Relaxed structures: Ga4AlBN4Sb2

In Ga4AlBN4Sb2, a fraction x of the Sb atoms was replaced by Bi. Every composition used one cell of 12 atoms with 2 of these sites, and the atoms and the lattice relaxed.

Ga4AlBN4Sb2 (Cm), relaxed in PBEsol (our DFT code):
{"group": "Cm", "cell": {"a": 6.183, "b": 10.041, "c": 6.133, "beta": 114.62}, "sites": [["Al", "2a", 0.0624, 0, 0.9371], ["B", "2a", 0.0612, 0.5, 0.4382], ["Ga", "4b", 0.4694, 0.2934, 0.5242], ["Ga", "4b", 0.4773, 0.1949, 0.0294], ["N", "4b", 0.1096, 0.3566, 0.383], ["N", "4b", 0.1248, 0.1761, 0.8836], ["Sb", "2a", 0.1161, 0.5, 0.8463], ["Sb", "2a", 0.148, 0, 0.3881]]}

Ga4AlBN4Sb2 (Cm), relaxed in r2SCAN+SOC (our DFT code):
{"group": "Cm", "cell": {"a": 6.119, "b": 10.071, "c": 6.094, "beta": 111.01}, "sites": [["Al", "2a", 0.0587, 0, 0.9393], ["B", "2a", 0.0474, 0.5, 0.4509], ["Ga", "4b", 0.4745, 0.2989, 0.5249], ["Ga", "4b", 0.4775, 0.1919, 0.0272], ["N", "4b", 0.1079, 0.353, 0.3856], ["N", "4b", 0.1255, 0.1753, 0.8801], ["Sb", "2a", 0.1248, 0.5, 0.8471], ["Sb", "2a", 0.1481, 0, 0.377]]}

Ga4AlBN4Sb2 (Cm), relaxed in optB88-vdW (CP2K):
{"group": "Cm", "cell": {"a": 6.455, "b": 10.156, "c": 6.333, "beta": 115.46}, "sites": [["Al", "2a", 0.0613, 0, 0.9602], ["B", "2a", 0.0802, 0.5, 0.4236], ["Ga", "4b", 0.4671, 0.2952, 0.5267], ["Ga", "4b", 0.4744, 0.1895, 0.0229], ["N", "4b", 0.1064, 0.3621, 0.3721], ["N", "4b", 0.1248, 0.1716, 0.8939], ["Sb", "2a", 0.114, 0.5, 0.8346], ["Sb", "2a", 0.1489, 0, 0.4005]]}

Ga4AlBN4BiSb (Cm), unstable to distortion according to a learned potential, relaxed in PBEsol (our DFT code):
{"group": "Cm", "cell": {"a": 6.246, "b": 10.059, "c": 6.213, "beta": 115.3}, "sites": [["Al", "2a", 0.077, 0, 0.9443], ["B", "2a", 0.0544, 0.5, 0.4239], ["Bi", "2a", 0.1209, 0.5, 0.8515], ["Ga", "4b", 0.4678, 0.2933, 0.5251], ["Ga", "4b", 0.4754, 0.2, 0.0318], ["N", "4b", 0.1067, 0.3566, 0.3808], ["N", "4b", 0.1255, 0.1762, 0.8833], ["Sb", "2a", 0.1467, 0, 0.3884]]}

Ga4AlBN4BiSb (Cm), unstable to distortion according to a learned potential, relaxed in r2SCAN+SOC (our DFT code):
{"group": "Cm", "cell": {"a": 6.252, "b": 10.068, "c": 6.239, "beta": 114.45}, "sites": [["Al", "2a", 0.0706, 0, 0.9481], ["B", "2a", 0.0511, 0.5, 0.4219], ["Bi", "2a", 0.12, 0.5, 0.8479], ["Ga", "4b", 0.4718, 0.2959, 0.5274], ["Ga", "4b", 0.4758, 0.1971, 0.0303], ["N", "4b", 0.1065, 0.3565, 0.3794], ["N", "4b", 0.1263, 0.1746, 0.8856], ["Sb", "2a", 0.1474, 0, 0.3867]]}

Ga4AlBN4Bi2 (Cm), unstable to distortion according to a learned potential, relaxed in PBEsol (our DFT code):
{"group": "Cm", "cell": {"a": 6.432, "b": 10.272, "c": 6.626, "beta": 118.38}, "sites": [["Al", "2a", 0.4005, 0.5, 0.9867], ["B", "2a", 0.2404, 0.5, 0.346], ["Bi", "2a", 0.2312, 0, 0.8337], ["Bi", "2a", 0.2839, 0, 0.4195], ["Ga", "4b", 0.0505, 0.3057, 0.0217], ["Ga", "4b", 0.1043, 0.287, 0.5553], ["N", "4b", 0.2265, 0.3668, 0.3435], ["N", "4b", 0.2907, 0.3282, 0.9116]]}

Ga4AlBN4Bi2 (Cm), unstable to distortion according to a learned potential, relaxed in r2SCAN+SOC (our DFT code):
{"group": "Cm", "cell": {"a": 6.448, "b": 10.373, "c": 6.724, "beta": 117.31}, "sites": [["Al", "2a", 0.4154, 0.5, 0.9894], ["B", "2a", 0.2168, 0.5, 0.333], ["Bi", "2a", 0.2382, 0, 0.835], ["Bi", "2a", 0.2812, 0, 0.4249], ["Ga", "4b", 0.051, 0.3065, 0.0199], ["Ga", "4b", 0.1145, 0.2953, 0.5636], ["N", "4b", 0.2078, 0.3698, 0.3309], ["N", "4b", 0.301, 0.3314, 0.9194]]}

Ga4AlBN4Bi2 (Cm), unstable to distortion according to a learned potential, relaxed in optB88-vdW (CP2K):
{"group": "Cm", "cell": {"a": 6.601, "b": 10.419, "c": 6.856, "beta": 117.87}, "sites": [["Al", "2a", 0.413, 0.5, 0.9879], ["B", "2a", 0.2248, 0.5, 0.3385], ["Bi", "2a", 0.2361, 0, 0.8337], ["Bi", "2a", 0.2777, 0, 0.4217], ["Ga", "4b", 0.0526, 0.307, 0.0214], ["Ga", "4b", 0.1051, 0.2918, 0.5575], ["N", "4b", 0.2174, 0.3693, 0.3362], ["N", "4b", 0.2992, 0.3319, 0.919]]}
